Relaxed structures: Ti3Sn

In Ti3Sn, one Ti atom in 24 was replaced by K, Rh or Lu. All runs used one cell of 32 atoms, in which the atoms and the lattice relaxed.

K substituting for Ti in Ti3Sn (Pm-3m), 1 in 24, relaxed in r2SCAN:
{"group": "P4/mmm", "cell": {"a": 8.363, "c": 8.414}, "sites": [["K", "1a", 0, 0, 0], ["Sn", "4j", 0.2587, 0.2587, 0], ["Sn", "4k", 0.2516, 0.2516, 0.5], ["Ti", "1b", 0, 0, 0.5], ["Ti", "1c", 0.5, 0.5, 0], ["Ti", "1d", 0.5, 0.5, 0.5], ["Ti", "2e", 0, 0.5, 0.5], ["Ti", "2f", 0, 0.5, 0], ["Ti", "8s", 0, 0.2622, 0.2603], ["Ti", "8t", 0.2514, 0.5, 0.2543]]}

K substituting for Ti in Ti3Sn (Pm-3m), 1 in 24, relaxed in PBEsol:
{"group": "P4/mmm", "cell": {"a": 8.261, "c": 8.354}, "sites": [["K", "1a", 0, 0, 0], ["Sn", "4j", 0.2587, 0.2587, 0], ["Sn", "4k", 0.2509, 0.2509, 0.5], ["Ti", "1b", 0, 0, 0.5], ["Ti", "1c", 0.5, 0.5, 0], ["Ti", "1d", 0.5, 0.5, 0.5], ["Ti", "2e", 0, 0.5, 0.5], ["Ti", "2f", 0, 0.5, 0], ["Ti", "8s", 0, 0.2612, 0.2602], ["Ti", "8t", 0.2517, 0.5, 0.2564]]}

K substituting for Ti in Ti3Sn (Pm-3m), 1 in 24, relaxed in r2SCAN+SOC:
{"group": "P4/mmm", "cell": {"a": 8.363, "c": 8.406}, "sites": [["K", "1a", 0, 0, 0], ["Sn", "4j", 0.2586, 0.2586, 0], ["Sn", "4k", 0.2516, 0.2516, 0.5], ["Ti", "1b", 0, 0, 0.5], ["Ti", "1c", 0.5, 0.5, 0], ["Ti", "1d", 0.5, 0.5, 0.5], ["Ti", "2e", 0, 0.5, 0.5], ["Ti", "2f", 0, 0.5, 0], ["Ti", "8s", 0, 0.2622, 0.2603], ["Ti", "8t", 0.2513, 0.5, 0.2541]]}

K substituting for Ti in Ti3Sn (Pm-3m), 1 in 24, relaxed in HSE06:
{"group": "P4/mmm", "cell": {"a": 8.331, "c": 8.437}, "sites": [["K", "1a", 0, 0, 0], ["Sn", "4j", 0.259, 0.259, 0], ["Sn", "4k", 0.252, 0.252, 0.5], ["Ti", "1b", 0, 0, 0.5], ["Ti", "1c", 0.5, 0.5, 0], ["Ti", "1d", 0.5, 0.5, 0.5], ["Ti", "2e", 0, 0.5, 0.5], ["Ti", "2f", 0, 0.5, 0], ["Ti", "8s", 0, 0.264, 0.2602], ["Ti", "8t", 0.2494, 0.5, 0.253]]}

Rh substituting for Ti in Ti3Sn (Pm-3m), 1 in 24, relaxed in r2SCAN:
{"group": "P4/mmm", "cell": {"a": 8.19, "c": 8.472}, "sites": [["Rh", "1a", 0, 0, 0], ["Sn", "4j", 0.2427, 0.2427, 0], ["Sn", "4k", 0.253, 0.253, 0.5], ["Ti", "1b", 0, 0, 0.5], ["Ti", "1c", 0.5, 0.5, 0], ["Ti", "1d", 0.5, 0.5, 0.5], ["Ti", "2e", 0, 0.5, 0.5], ["Ti", "2f", 0, 0.5, 0], ["Ti", "8s", 0, 0.2467, 0.256], ["Ti", "8t", 0.2455, 0.5, 0.2425]]}

Rh substituting for Ti in Ti3Sn (Pm-3m), 1 in 24, relaxed in PBEsol:
{"group": "P4/mmm", "cell": {"a": 8.103, "c": 8.401}, "sites": [["Rh", "1a", 0, 0, 0], ["Sn", "4j", 0.2418, 0.2418, 0], ["Sn", "4k", 0.2537, 0.2537, 0.5], ["Ti", "1b", 0, 0, 0.5], ["Ti", "1c", 0.5, 0.5, 0], ["Ti", "1d", 0.5, 0.5, 0.5], ["Ti", "2e", 0, 0.5, 0.5], ["Ti", "2f", 0, 0.5, 0], ["Ti", "8s", 0, 0.2472, 0.257], ["Ti", "8t", 0.2457, 0.5, 0.2422]]}

Rh substituting for Ti in Ti3Sn (Pm-3m), 1 in 24, relaxed in r2SCAN+SOC:
{"group": "P4/mmm", "cell": {"a": 8.204, "c": 8.44}, "sites": [["Rh", "1a", 0, 0, 0], ["Sn", "4j", 0.2432, 0.2432, 0], ["Sn", "4k", 0.2527, 0.2527, 0.5], ["Ti", "1b", 0, 0, 0.5], ["Ti", "1c", 0.5, 0.5, 0], ["Ti", "1d", 0.5, 0.5, 0.5], ["Ti", "2e", 0, 0.5, 0.5], ["Ti", "2f", 0, 0.5, 0], ["Ti", "8s", 0, 0.2466, 0.2552], ["Ti", "8t", 0.2457, 0.5, 0.2429]]}

Rh substituting for Ti in Ti3Sn (Pm-3m), 1 in 24, relaxed in HSE06:
{"group": "P4/mmm", "cell": {"a": 8.141, "c": 8.518}, "sites": [["Rh", "1a", 0, 0, 0], ["Sn", "4j", 0.2413, 0.2413, 0], ["Sn", "4k", 0.2533, 0.2533, 0.5], ["Ti", "1b", 0, 0, 0.5], ["Ti", "1c", 0.5, 0.5, 0], ["Ti", "1d", 0.5, 0.5, 0.5], ["Ti", "2e", 0, 0.5, 0.5], ["Ti", "2f", 0, 0.5, 0], ["Ti", "8s", 0, 0.2474, 0.2574], ["Ti", "8t", 0.2445, 0.5, 0.2417]]}

Lu substituting for Ti in Ti3Sn (Pm-3m), 1 in 24, relaxed in r2SCAN:
{"group": "P4/mmm", "cell": {"a": 8.347, "c": 8.363}, "sites": [["Lu", "1a", 0, 0, 0], ["Sn", "4j", 0.2551, 0.2551, 0], ["Sn", "4k", 0.2508, 0.2508, 0.5], ["Ti", "1b", 0, 0, 0.5], ["Ti", "1c", 0.5, 0.5, 0], ["Ti", "1d", 0.5, 0.5, 0.5], ["Ti", "2e", 0, 0.5, 0.5], ["Ti", "2f", 0, 0.5, 0], ["Ti", "8s", 0, 0.2573, 0.2558], ["Ti", "8t", 0.2515, 0.5, 0.2536]]}

Lu substituting for Ti in Ti3Sn (Pm-3m), 1 in 24, relaxed in PBEsol:
{"group": "P4/mmm", "cell": {"a": 8.245, "c": 8.314}, "sites": [["Lu", "1a", 0, 0, 0], ["Sn", "4j", 0.2555, 0.2555, 0], ["Sn", "4k", 0.2503, 0.2503, 0.5], ["Ti", "1b", 0, 0, 0.5], ["Ti", "1c", 0.5, 0.5, 0], ["Ti", "1d", 0.5, 0.5, 0.5], ["Ti", "2e", 0, 0.5, 0.5], ["Ti", "2f", 0, 0.5, 0], ["Ti", "8s", 0, 0.257, 0.2563], ["Ti", "8t", 0.2516, 0.5, 0.2556]]}

Lu substituting for Ti in Ti3Sn (Pm-3m), 1 in 24, relaxed in r2SCAN+SOC:
{"group": "P4/mmm", "cell": {"a": 8.344, "c": 8.36}, "sites": [["Lu", "1a", 0, 0, 0], ["Sn", "4j", 0.2549, 0.2549, 0], ["Sn", "4k", 0.2508, 0.2508, 0.5], ["Ti", "1b", 0, 0, 0.5], ["Ti", "1c", 0.5, 0.5, 0], ["Ti", "1d", 0.5, 0.5, 0.5], ["Ti", "2e", 0, 0.5, 0.5], ["Ti", "2f", 0, 0.5, 0], ["Ti", "8s", 0, 0.2571, 0.2556], ["Ti", "8t", 0.2515, 0.5, 0.2532]]}

Lu substituting for Ti in Ti3Sn (Pm-3m), 1 in 24, relaxed in HSE06:
{"group": "P4/mmm", "cell": {"a": 8.326, "c": 8.371}, "sites": [["Lu", "1a", 0, 0, 0], ["Sn", "4j", 0.2556, 0.2556, 0], ["Sn", "4k", 0.2508, 0.2508, 0.5], ["Ti", "1b", 0, 0, 0.5], ["Ti", "1c", 0.5, 0.5, 0], ["Ti", "1d", 0.5, 0.5, 0.5], ["Ti", "2e", 0, 0.5, 0.5], ["Ti", "2f", 0, 0.5, 0], ["Ti", "8s", 0, 0.2591, 0.2554], ["Ti", "8t", 0.251, 0.5, 0.253]]}
